Computed properties of Ba3Ag2P4 (C2/m)

Ba3Ag2P4 was derived from Ba3Ag2Sb4 (C2/m) by replacing Sb by P.

Structure relaxed by PBEsol in a DFT program. Relaxed separately: the hybrid HSE06, the machine-learned potential PET-MAD-S 1.6 and r2SCAN.

Computing times, on virtual CPUs of a shared AMD EPYC server
Method | k-points | One run
PBEsol | 7×7×3 | 51 s on 1 CPU
r2SCAN | 7×7×3 | 49 s on 1 CPU
HSE06 | 7×7×3 | 74 s on 4 CPUs
HISS | 7×7×3 | 70 s on 4 CPUs
PET-MAD-S 1.6 | n/a | 1.4 s on 1 CPU
One run is the wall time to compute the 9-atom cell from scratch, at fixed geometry with those k-points, plus any analysis of its bands, orbitals and charges, which differs between methods.

PBEsol: This metal's shear constants change too much with the k-mesh or smearing to give. The formation energy's elemental references include orthorhombic P. HSE06 tends to make a metal's bands too wide and its moments too large, so a GGA is often nearer to measurement. The density of states is a broadened average over interpolated bands, and can be 20% or more from the value at the Fermi level itself.

{"space_group": "C2/m (No. 12)", "abc_angstrom": [11.621, 4.45, 8.469], "angles": [90, 94.54, 90], "sites": [["Ag", "4i", 0.6138, 0, 0.277], ["P", "4i", 0.0584, 0, 0.3977], ["P", "4i", 0.727, 0, 0.0399], ["Ba", "2a", 0, 0, 0], ["Ba", "4i", 0.3359, 0, 0.3272]]}

At 0 K, PBEsol finds no imaginary vibration at the zone centre, though r2SCAN finds it unstable, with imaginary vibration at the zone centre (down to 71i cm⁻¹).

Property | PBEsol | HSE06 | PET-MAD-S 1.6 | r2SCAN
Formation energy (eV/atom) | −0.770 | −0.780 | −0.876 | −0.838
Volume per atom (Å³) | 24.25 | 25.23 | 25.54 | 25.36
Bulk modulus (GPa) | 51 | n/a | 54 | n/a
Density of states at E_F (states/eV per atom) | 0.33 | 0.29 | n/a | 0.30
Highest phonon at Γ (cm⁻¹) | 332 | 353 | 331 | 321

It has no band gap in PBEsol. It has none in HSE06 or HISS either. With 9×9×5 k-points in place of 7×7×3, PBEsol gives a density of states at E_F of 0.39 states/eV per atom.